Relaxed structures: RhPt

One point defect at a time was put into RhPt: Pt vacancy; O interstitial. The perfect cell has 32 atoms. Its lattice was held, and the atoms relaxed.

A neutral Pt vacancy in RhPt (R-3m), 32-atom cell, relaxed in PBEsol (VASP):
{"group": "R-3m", "cell": {"a": 10.9, "c": 13.31}, "sites": [["Pt", "9d", 0, 0.5, 0.5], ["Pt", "18g", 0, 0.2424, 0.5], ["Pt", "18h", 0.0843, 0.1687, 0.1666], ["Rh", "3a", 0, 0, 0], ["Rh", "9e", 0, 0.5, 0], ["Rh", "18f", 0, 0.2513, 0], ["Rh", "18h", 0.0819, 0.1639, 0.6658]]}

A neutral O interstitial in RhPt (R-3m), 32-atom cell, relaxed in PBEsol (VASP):
{"group": "R3m", "cell": {"a": 10.9, "c": 13.31}, "sites": [["O", "3a", 0, 0, 0.0453], ["Pt", "3a", 0, 0, 0.2519], ["Pt", "9b", 0, 0.5, 0.2479], ["Pt", "9b", 0.0864, 0.1728, 0.9076], ["Pt", "9b", 0.1653, 0.0827, 0.5809], ["Pt", "18c", 0.0025, 0.2523, 0.2512], ["Rh", "3a", 0, 0, 0.7474], ["Rh", "9b", 0.0012, 0.5006, 0.7484], ["Rh", "9b", 0.0828, 0.1656, 0.4165], ["Rh", "9b", 0.1911, 0.0956, 0.0881], ["Rh", "18c", 0.0862, 0.4155, 0.4134]]}
